Relaxed structures: HfNbAlC

In HfNbAlC, one Al atom in 8 was replaced by Ga or Ge. All runs used one cell of 32 atoms, in which the atoms and the lattice relaxed.

Ga substituting for Al in HfNbAlC (P-3m1), 1 in 8, relaxed in PBE:
{"group": "P3m1", "cell": {"a": 6.405, "c": 14.107}, "sites": [["Al", "1c", "2/3", "1/3", 0.2572], ["Al", "3d", 0.1666, 0.3332, 0.2572], ["Al", "3d", 0.5006, 0.0013, 0.7427], ["C", "1b", "1/3", "2/3", 0.5008], ["C", "1b", "1/3", "2/3", 0.9993], ["C", "3d", 0.3331, 0.1665, 0.5005], ["C", "3d", 0.3331, 0.1665, 0.9993], ["Ga", "1a", 0, 0, 0.7437], ["Hf", "1a", 0, 0, 0.09], ["Hf", "1c", "2/3", "1/3", 0.9095], ["Hf", "3d", 0.0001, 0.5001, 0.09], ["Hf", "3d", 0.1667, 0.3334, 0.9089], ["Nb", "1a", 0, 0, 0.4155], ["Nb", "1c", "2/3", "1/3", 0.5851], ["Nb", "3d", 0.0004, 0.5002, 0.4155], ["Nb", "3d", 0.1665, 0.333, 0.5856]]}

Ge substituting for Al in HfNbAlC (P-3m1), 1 in 8, relaxed in PBE:
{"group": "P3m1", "cell": {"a": 6.406, "c": 14.043}, "sites": [["Al", "1c", "2/3", "1/3", 0.2576], ["Al", "3d", 0.167, 0.334, 0.2575], ["Al", "3d", 0.5037, 0.0075, 0.7426], ["C", "1b", "1/3", "2/3", 0.5021], ["C", "1b", "1/3", "2/3", 0.9983], ["C", "3d", 0.3322, 0.1661, 0.5008], ["C", "3d", 0.3324, 0.1662, 0.9987], ["Ge", "1a", 0, 0, 0.7428], ["Hf", "1a", 0, 0, 0.0896], ["Hf", "1c", "2/3", "1/3", 0.9089], ["Hf", "3d", 0.0004, 0.5002, 0.0896], ["Hf", "3d", 0.1668, 0.3337, 0.9072], ["Nb", "1a", 0, 0, 0.4155], ["Nb", "1c", "2/3", "1/3", 0.5853], ["Nb", "3d", 0.0009, 0.5004, 0.4159], ["Nb", "3d", 0.1659, 0.3318, 0.5877]]}
